Relaxed structures: Ru3Ga4

One point defect at a time was put into Ru3Ga4: Ga vacancy (6-fold site); Ga vacancy (7-fold site); Ru vacancy (10-fold site). The perfect cell has 35 atoms. Its lattice was held, and the atoms relaxed.

Ru3Ga4 (P-1), relaxed in PBEsol:
{"group": "P-1", "cell": {"a": 4.067, "b": 5.098, "c": 6.165, "alpha": 70.89, "beta": 70.74, "gamma": 90.0}, "sites": [["Ga", "2i", 0.1757, 0.8136, 0.6479], ["Ga", "2i", 0.4419, 0.69, 0.1162], ["Ru", "1a", 0, 0, 0], ["Ru", "2i", 0.2133, 0.3436, 0.5736]]}

A neutral Ga vacancy (6-fold site) in Ru3Ga4 (P-1), 35-atom cell, relaxed in PBEsol:
34
Lattice="-5.8124 6.1009 0.2931 -4.2879 -6.1009 -4.5712 -7.337 -2.0336 5.1575" pbc="T T T"
Ga -6.615 -2.057 -3.628
Ga -4.078 -4.01 -3.085
Ga -9.89 -2.036 -2.833
Ru -8.127 -4.095 -2.749
Ru -8.136 0.02 -2.718
Ru -7.877 -6.14 -1.292
Ru -7.722 -2.057 -1.319
Ru -7.761 2.064 -1.27
Ga -6.01 0.01 -1.21
Ga -6.089 -4.28 -1.007
Ga -11.909 -2.027 -0.889
Ga -3.476 -1.944 -0.769
Ga -9.316 -4.061 -0.449
Ga -9.296 0.013 -0.439
Ga -15.114 -2.068 -0.123
Ru -5.813 -2.064 0.206
Ru -5.805 2.017 0.275
Ru -11.62 -8.09 0.592
Ru -11.55 -3.892 0.747
Ru -11.53 -0.175 0.751
Ga -2.332 -0.022 1.026
Ga -8.164 -2.034 1.235
Ga -8.148 2.059 1.285
Ga -13.938 0.015 1.547
Ga -5.672 -0.042 1.745
Ga -11.437 2.007 2.033
Ru -9.628 -3.988 2.133
Ru -9.61 -0.04 2.136
Ru -9.689 4.047 2.08
Ru -9.215 -1.994 3.626
Ru -9.354 2.036 3.574
Ga -7.547 0.186 3.863
Ga -13.33 2.048 3.998
Ga -10.841 -0.077 4.402

A neutral Ga vacancy (7-fold site) in Ru3Ga4 (P-1), 35-atom cell, relaxed in PBEsol:
34
Lattice="-5.8124 6.1009 0.2931 -4.2879 -6.1009 -4.5712 -7.337 -2.0336 5.1575" pbc="T T T"
Ga -6.59 -2.038 -3.559
Ga -4.079 -4.095 -3.143
Ga -9.856 -1.994 -2.816
Ru -8.15 -4.08 -2.706
Ru -8.126 0.036 -2.715
Ru -7.761 -6.101 -1.254
Ru -7.683 -2.024 -1.284
Ga -5.961 -4.098 -1.209
Ga -5.988 0.064 -1.177
Ru -7.809 2.047 -1.22
Ga -11.848 -2.049 -0.927
Ga -3.566 -2.019 -0.713
Ga -9.181 -3.916 -0.32
Ga -9.196 -0.15 -0.321
Ga -15.111 -2.034 -0.097
Ru -5.862 -2.029 0.24
Ru -5.84 2.057 0.327
Ru -11.608 -4.07 0.579
Ru -11.615 -0.019 0.564
Ga -2.372 -0.027 0.972
Ga -8.198 2.057 1.308
Ga -13.961 0.023 1.591
Ga -5.617 0.009 1.76
Ga -11.39 -2.038 2.004
Ga -11.416 2.013 2.025
Ru -9.692 -4.074 2.171
Ru -9.689 -0.023 2.185
Ru -9.739 4.069 2.157
Ru -9.326 -2.048 3.595
Ga -7.536 -0.017 3.648
Ru -9.3 2.014 3.634
Ga -13.349 2.026 3.929
Ga -10.85 0 4.469
Ru -7.364 -2.045 5.108

A neutral Ru vacancy (10-fold site) in Ru3Ga4 (P-1), 35-atom cell, relaxed in PBEsol:
34
Lattice="-5.8124 6.1009 0.2931 -4.2879 -6.1009 -4.5712 -7.337 -2.0336 5.1575" pbc="T T T"
Ga -6.637 -1.933 -3.547
Ga -4.178 -4.266 -3.305
Ga -9.85 -1.859 -3.185
Ru -8.189 -4.065 -2.695
Ru -8.26 0.041 -2.717
Ru -7.813 -2.054 -1.25
Ga -6.129 0.009 -1.262
Ru -7.818 2.113 -1.286
Ru -7.863 -6.099 -1.207
Ga -6.027 -4.12 -1.234
Ga -11.89 -2.142 -0.783
Ga -3.406 -2.049 -0.607
Ga -9.281 -3.992 -0.307
Ga -9.343 -0.13 -0.312
Ga -15.363 -2.037 -0.142
Ru -5.839 -2.065 0.175
Ru -5.852 2.024 0.263
Ru -11.69 -0.047 0.526
Ru -11.519 -3.992 0.851
Ga -2.318 -0.011 1.082
Ga -8.137 1.976 1.336
Ga -7.895 -2.049 1.6
Ga -14.024 -0.06 1.603
Ga -5.496 -0.061 1.595
Ga -11.161 1.936 1.88
Ru -9.628 4.027 2.193
Ga -11.355 -1.842 2.268
Ru -9.629 -3.751 2.368
Ru -9.461 -0.219 2.354
Ga -7.336 0.269 3.72
Ru -9.316 1.987 3.673
Ga -13.179 1.889 3.778
Ga -10.759 0.011 4.51
Ru -7.839 -2.011 4.559
